La2Rh2Au (Cmmm)

The starting structure is a calculated one from the Alexandria database (agm005837206).

Our DFT code relaxed the cell in r2SCAN, with our DFT code's soft PAW datasets, plane waves to 500 eV, Gaussian smearing of 0.1 eV. That geometry also served for the hybrid HSE06 (our DFT code). A copy was also relaxed with PBEsol (our DFT code) and the machine-learned potential MACE-MPA-0.

Computing times, on virtual CPUs of a shared AMD EPYC server
Method | k-points | One run
r2SCAN (our DFT code) | 9×9×9 | 71 s on 1 CPU
r2SCAN (VASP) | 9×9×9 | not given
PBEsol (our DFT code) | 9×9×9 | 48 s on 1 CPU
r2SCAN+SOC (our DFT code) | 9×9×9 | 98 s on 2 CPUs
MGGAC (VASP) | 9×9×9 | not given
HISS (our DFT code) | 9×9×9 | 3.1 min on 8 CPUs
HSE06 (our DFT code) | 9×9×9 | 1.9 min on 8 CPUs
MACE-MPA-0 | n/a | under 1 s on 1 CPU
One run is the wall time to compute the 5-atom cell from scratch, at fixed geometry with those k-points, plus any analysis of its bands, orbitals and charges, which differs between methods.

HSE06 tends to make a metal's bands too wide and its moments too large, so a GGA is often nearer to measurement. The density of states is a broadened average over interpolated bands, and can be 20% or more from the value at the Fermi level itself.

The crystal is orthorhombic, Cmmm (No. 65), with a = 3.981 Å, b = 14.971 Å, c = 3.894 Å. Its sites are Rh 4j (0, 0.3178, 1/2); La 4i (0, 0.1370, 0); Au 2c (0, 1/2, 1/2).

At 0 K, PBEsol finds no imaginary vibration at the zone centre.

Property | Method and value
Formation energy (eV/atom) | r2SCAN gives −0.804, PBEsol gives −0.688, MACE-MPA-0 gives −0.778
Volume per atom (Å³) | r2SCAN gives 23.21, PBEsol gives 22.15, MACE-MPA-0 gives 23.47
Bulk modulus (GPa) | PBEsol gives 91, MACE-MPA-0 gives 77
Density of states at E_F (states/eV per atom) | r2SCAN gives 0.59, HSE06 gives 0.44, PBEsol gives 0.70
Shear modulus (GPa) | PBEsol gives 24, MACE-MPA-0 gives 22
Debye temperature from elasticity (K) | PBEsol gives 183, MACE-MPA-0 gives 177
Highest phonon at Γ (cm⁻¹) | PBEsol gives 148, MACE-MPA-0 gives 134

It has no band gap in r2SCAN, and the states at the Fermi level are mainly La d and Rh d. It has none in HISS or HSE06 either.